Relaxed structures: HfSiC2

Films of HfSiC2 with (11-20) faces were cut to different thicknesses. Each has the bulk's composition, and bare surfaces. Indices refer to the conventional cell of the ordered crystal (R3m). The in-plane lattice was held at the bulk's, and all atoms relaxed.

The (11-20) surface of HfSiC2 (R3m), 5.0 Å film, relaxed in PBE (GPAW):
12
Lattice="5.9262 0 0 -1.8559 5.436 0 0 0 16.3164" pbc="T T F"
C 4.843 2.685 6.442
Hf -0.955 4.818 6.374
C 2.898 0.069 6.688
Si 3.267 1.877 6.857
Hf 0.1 2.102 8.158
C 2.198 2.826 8.158
Si 2.07 4.778 8.158
C 3.929 5.372 8.158
Si 3.267 1.877 9.46
C 2.898 0.069 9.629
C 4.843 2.685 9.874
Hf -0.955 4.818 9.942

The (11-20) surface of HfSiC2 (R3m), 6.6 Å film, relaxed in PBE (GPAW):
16
Lattice="5.9262 0 0 -1.8559 5.436 0 0 0 17.9746" pbc="T T F"
Hf -0.959 4.796 6.343
C 4.833 2.672 6.457
C 2.844 0.076 6.82
Si 3.262 1.888 6.961
Hf 0.1 2.081 8.139
Si 2.113 4.76 8.147
C 3.92 5.38 8.075
C 2.204 2.81 8.174
C 3.132 0.092 9.801
Si 3.041 2.042 9.827
Hf -0.828 4.799 9.835
C 4.847 2.662 9.899
Si 2.335 4.606 11.014
C 1.916 2.794 11.155
C 3.905 5.39 11.517
Hf -0.031 2.078 11.632

The (11-20) surface of HfSiC2 (R3m), 8.3 Å film, relaxed in PBE (GPAW):
20
Lattice="5.9262 0 0 -1.8559 5.436 0 0 0 19.6327" pbc="T T F"
Hf -0.985 4.788 6.333
C 4.754 2.663 6.409
C 2.807 0.044 6.861
Si 3.222 1.863 6.981
Hf 0.107 2.084 8.04
C 3.916 5.384 8.071
C 2.201 2.808 8.246
Si 2.114 4.772 8.215
C 3.195 0.065 9.816
Si 3.126 2.052 9.816
C 4.944 2.682 9.816
Hf -0.818 4.823 9.816
C 2.201 2.808 11.387
Si 2.114 4.772 11.418
Hf 0.107 2.084 11.593
C 3.916 5.384 11.562
Si 3.222 1.863 12.651
C 2.807 0.044 12.772
C 4.754 2.663 13.223
Hf -0.985 4.788 13.3

The (11-20) surface of HfSiC2 (R3m), 9.9 Å film, relaxed in PBE (GPAW):
24
Lattice="5.9262 0 0 -1.8559 5.436 0 0 0 21.2909" pbc="T T F"
Hf -1.026 4.77 6.322
C 4.693 2.652 6.41
C 2.733 0.023 6.962
Si 3.179 1.85 7.031
Hf 0.097 2.075 8.011
C 3.853 5.386 8.025
C 2.186 2.795 8.304
Si 2.094 4.757 8.27
Hf -0.776 4.828 9.705
C 4.989 2.69 9.807
C 3.213 0.083 9.889
Si 3.166 2.066 9.875
C 2.285 2.801 11.401
Si 2.238 4.784 11.416
C 4.061 5.408 11.484
Hf 0.152 2.11 11.586
C 3.114 0.077 12.987
Si 3.022 2.038 13.02
C 4.781 2.668 13.265
Hf -0.831 4.793 13.28
C 1.805 2.741 14.329
Si 2.251 4.568 14.26
C 3.765 5.37 14.881
Hf -0.098 2.052 14.969
